Crystal record: BiNbO2 (R-3m)

This crystal was derived from ScNbO2 (R-3m; itself made from TiC by substitution) by replacing Sc by Bi.

How was it computed?
We optimised the atoms and lattice with plane-wave PBEsol in VASP, keeping the symmetry.

Computing times, on virtual CPUs of a shared server
Method | k-points | One run
PBEsol (VASP) | 14×14×14 | 2.4 min on 2 CPUs
rSCAN (VASP) | 14×14×14 | 3.6 min on 4 CPUs
One run is the wall time to compute the 4-atom cell from scratch, at fixed geometry with those k-points, plus any analysis of its bands, orbitals and charges, which differs between methods.

An atom moved by 1.2 Å as the cell relaxed, so its bonds may not be those that it was built with. The cell's proportions changed by 62% as it relaxed. A machine-learned potential finds that this structure, once disturbed, distorts and gains at least 137 meV per atom. The density of states is a broadened average over interpolated bands, and can be 20% or more from the value at the Fermi level itself. The Fermi velocity is from interpolated bands, which at times puts it 10 to 20% too low.

What does the calculation predict?
Property | PBEsol
Formation energy (eV/atom) | −1.612
Volume per atom (Å³) | 17.75
Density of states at E_F (states/eV per atom) | 0.77
Mean Fermi velocity (10⁵ m/s) | 3.4

It has no band gap in PBEsol, and the states at the Fermi level are mainly Nb d. The machine-learned potential MACE-MPA-0 has no result, as it relaxes the crystal to another structure.

What is known of its stability?
At 0 K, local-orbital PBEsol in the program CP2K finds a vibration that is very soft or unstable.

Where are the atoms?
The crystal is trigonal (R-3m). Its primitive cell in extended XYZ format, in Å:
4
Lattice="1.5501 2.6849 0 -1.5501 2.6849 0 0 -1.7899 8.5305" pbc="T T T"
O 0 3.58 3.195
O 0 0 5.336
Bi 0 0 0
Nb 0 1.79 4.265